Magnetic moments of Rb3FeTi7O17 (Cm)

The starting structure is that of K3Ti8O17 (Cm), with the Ti on one of its sites replaced by Fe, and K replaced by Rb.

VASP relaxed the atoms and the lattice in PBE+U, with PBE PAW potentials (O, Ti_pv, Fe_pv, Rb_sv), a 520 eV cutoff, Gaussian smearing of 0.05 eV, U = 5.3 eV on Fe d and 6×6×2 k-points along the computed cell's own vectors. r2SCAN was run once at that geometry, with no U, from the same starting spins. The spins are collinear and spin–orbit coupling is left out, so no moment has an orbital part. An atom's moment is the part within a sphere round it, so the atoms' moments needn't add up to the cell's. In a test, such moments on V to Ni lay typically 0.2 to 0.4 μB from measured ordered moments.

Computing times, on virtual CPUs of a shared Intel Xeon server
Method | k-points | Work | Runs | Total CPU time
PBE+U (VASP) | 6×6×2 | 1 cell of 28 atoms, relaxed | 14 | 12 h
r2SCAN (VASP) | 6×6×2 | 1 cell of 28 atoms, fixed geometry | 1 | 2.4 h
A total includes any relaxation, mostly from another method's geometry, and further runs for band edges, spin states, other properties or references, whose cells and meshes can differ.

The atoms moved far, or the cell changed much in shape, as it relaxed. So its bonds may not be those of the starting structure. The PBE+U formation energy is against the pure elements, each relaxed by the same method but with no U on Fe. It includes the fitted corrections of Wang et al. (2021) that the Materials Project uses: −0.687 eV for each O and −2.256 eV for each Fe. In a test on known compounds, such values lay typically 0.05 eV per atom from measured enthalpies, and over 0.18 in one case of ten. It doesn't show whether the crystal is stable against other compounds.

Property | Method and value
Net spin moment of the 28-atom cell | PBE+U gives 5.00 μB, r2SCAN gives 5.00 μB
Formation energy | PBE+U gives −3.137 eV/atom
Volume | PBE+U gives 13.51 Å³ per atom

In PBE+U the state given has parallel spins, and a gap at the computed k-points. Its spins started with sizes of 0.6 μB on Ti and 5 μB on Fe. The crystal was relaxed from a start with parallel spins. No other order was tried, so the true one is left open. The relaxation kept the symmetry of the atoms and their starting spins. Any distortions of under 0.02 Å were then averaged out.

The crystal is monoclinic (Cm). Its 28-atom cell in fractional coordinates:
a, b, c = 3.862, 8.32, 12.181 Å; α, β, γ = 96.56°, 90°, 103.42°
O 0.8283 0.6567 0.0649
O 0.1736 0.3473 0.9391
O 0.7268 0.4536 0.5747
O 0.2711 0.5423 0.4384
O 0.636 0.2721 0.0847
O 0.3637 0.7273 0.9205
O 0.6856 0.3713 0.3232
O 0.3141 0.6282 0.682
O 0.8928 0.7856 0.5486
O 0.1117 0.2234 0.4634
O 0.0008 0.0016 0.0032
O 0.8474 0.6949 0.2902
O 0.1563 0.3126 0.7115
O 0.772 0.544 0.8248
O 0.2286 0.4572 0.1828
O 0.9307 0.8613 0.7875
O 0.071 0.1421 0.2216
Ti 0.8458 0.6916 0.6758
Ti 0.1587 0.3174 0.3282
Ti 0.7626 0.5251 0.1732
Ti 0.2439 0.4879 0.8369
Ti 0.8899 0.7798 0.932
Ti 0.1135 0.2269 0.0734
Ti 0.2003 0.4005 0.5796
Fe 0.7985 0.597 0.4278
Rb 0.5564 0.1128 0.8159
Rb 0.4459 0.8917 0.1733
Rb 0.4867 0.9734 0.4617

Spin moments in μB, in the same order of atoms:
PBE+U: 0.00 0.00 0.06 0.16 0.00 0.00 0.08 0.00 0.08 0.00 0.00 0.12 0.00 0.00 0.00 0.00 0.00 0.02 0.00 0.02 0.00 0.00 0.00 0.01 4.29 0.00 0.00 0.00
r2SCAN: 0.00 0.00 0.07 0.21 0.00 0.00 0.10 0.00 0.11 0.00 0.00 0.16 0.00 0.00 0.00 0.00 0.00 0.02 0.00 0.02 0.00 0.00 0.00 0.00 4.12 0.00 0.00 0.00